Trigonal Mg3Zn4O7 from first principles

The starting structure is that of ZnO (F-43m), with 3/7 of the Zn replaced by Mg in one ordered arrangement.

How was it computed?
PBE: plane-wave DFT (VASP), gave the structure
MACE-MPA-0: machine-learned potential, relaxed for itself

Computing times, on virtual CPUs of a shared server
Method | k-points | One run
PBE (VASP) | 9×9×9 | 3.1 min on 12 CPUs
MACE-MPA-0 | n/a | under 1 s on 1 CPU
One run is the wall time to compute the 14-atom cell from scratch, at fixed geometry with those k-points, plus any analysis of its bands, orbitals and charges, which differs between methods.

Where are the atoms?
The crystal is trigonal (R3m). Its primitive cell in fractional coordinates:
a, b, c = 3.269, 3.269, 18.706 Å; α, β, γ = 95.01°, 95.01°, 60°
O 0.3214 0.3214 0.9643
O 0.6066 0.6066 0.8198
O 0.8925 0.8925 0.6776
O 0.179 0.179 0.5371
O 0.464 0.464 0.3921
O 0.7507 0.7507 0.252
O 0.036 0.036 0.108
Mg 0.5709 0.5709 0.7128
Mg 0.8568 0.8568 0.5703
Mg 0.4284 0.4284 0.2851
Zn 0.0001 0.0001 0.0002
Zn 0.2856 0.2856 0.8567
Zn 0.1432 0.1432 0.4296
Zn 0.7148 0.7148 0.1444

What does the calculation predict?
Property | PBE | MACE-MPA-0
Band gap (eV) | 1.22 | n/a
Formation energy (eV/atom) | −1.949 | −2.074
Volume per atom (Å³) | 12.31 | 12.33
Bulk modulus (GPa) | n/a | 124
Harmonic-mean electron mass (m_e) | 0.239 | n/a

In PBE the gap is direct; the valence edge is mainly O p and Zn d; the conduction edge is mainly Zn s and O s. Local-orbital PBE+D3 in the program CP2K has no result, as it failed a test of convergence.

What is known of its stability?
At 0 K, MACE-MPA-0 finds no imaginary vibration in a supercell of 56 atoms. In PBE another ordering, of space group R3m, lies 3 meV/atom lower.